Crystal record: TaReMoP3 (Cm)

This crystal was modelled from TaWMoP3 (Cm; itself made from MoP by substitution) by replacing W by Re.

Our DFT code relaxed the cell in r2SCAN, with our DFT code's soft PAW datasets, plane waves to 500 eV, Gaussian smearing of 0.1 eV. A copy was also relaxed with PBEsol (our DFT code).

Computing times, on virtual CPUs of a shared AMD EPYC server
Method | k-points | One run
r2SCAN (our DFT code) | 12×12×6 | 2 min on 1 CPU
PBEsol (our DFT code) | 12×12×6 | 77 s on 1 CPU
MS-PBEl (VASP) | 12×12×6 | not given
SCAN (GPAW) | 12×12×6 | not given
HSE06 (our DFT code) | 10×10×5 | 87 s on 4 CPUs
PBEsol+DMFT (w2dynamics) | 12×12×6 | not given
One run is the wall time to compute the 6-atom cell from scratch, at fixed geometry with those k-points, plus any analysis of its bands, orbitals and charges, which differs between methods. DMFT's k-points and times are for primitive cells, which can have fewer atoms, and one run covers its bands and all the iterations of its loop.

The formation energy's elemental references include orthorhombic P. The plasma energy is the unscreened one, from the bands' slopes on the Fermi surface, which was sampled on a fine grid of its own, and not on the k-mesh. It is not the plasmon's energy, which is shifted by transitions between bands. Among metals that have been measured, Drude fits to optical data mostly come within 10% of such values for simple and noble metals. They are up to about 40% lower for transition metals and their compounds, and lower still for strongly correlated ones. The mean over directions is a root mean square. Spin-orbit coupling can matter with Re and Ta: in tests on metals with 5d elements, it lowered the plasma energy by 5% typically and 17% at most. The resistivity is only the part that phonons cause in a perfect, ordered crystal, by the Boltzmann equation with harmonic phonons and no thermal expansion. In tests, half of 74 compounds measured 1.1 to 2 times r2SCAN's value, or 1.2 to 2.1 times PBEsol's, in part from their defects. A quarter measured more, carbides often several times as much, and a few about a third less than was computed. Spin-orbit coupling is left out, and can matter with Re or Ta: in tests with Ta, W, Re, Ir and Pt, leaving it out put the resistivity 4 to 36% low. The mean over directions is the inverse of the mean conductivity, and is near a polycrystal's value.

data_TaReMoP3
_symmetry_space_group_name_H-M 'Cm'
_symmetry_Int_Tables_number 8
_cell_length_a 8.543
_cell_length_b 3.247
_cell_length_c 6.483
_cell_angle_alpha 90
_cell_angle_beta 102.06
_cell_angle_gamma 90
loop_
_atom_site_label
_atom_site_fract_x
_atom_site_fract_y
_atom_site_fract_z
P1 0.9408 0 0.6082
P2 0.6099 0 0.2754
P3 0.2821 0 0.95
Mo1 0.0039 0 0.0007
Ta1 0.6659 0 0.6665
Re1 0.3306 0 0.3324

Method | Formation energy (eV/atom) | Volume per atom (Å³) | Resistivity from phonons at 300 K (mean over directions), in μΩ cm | Drude plasma energy (mean over directions), in eV
r2SCAN | −0.633 | 14.65 | 19.7 | 4.36
PBEsol | −0.671 | 14.40 | 18.6 | 4.39

It has no band gap in r2SCAN, and the states at the Fermi level are mainly Re d, Mo d and Ta d. It has none in HSE06 either. Dynamical mean-field theory (PBEsol+DMFT in w2dynamics; U = 3.2 eV and J = 0.53 eV on Mo d; a static U of 2 eV on P p) describes the paramagnet at 600 K. Such results depend on U and J, and some true Mott insulators stay metals. The paramagnet is a Fermi liquid. It has a mass enhancement of 1.0 and no large unscreened d moment.

At 0 K, r2SCAN finds no imaginary vibration in a supercell of 192 atoms.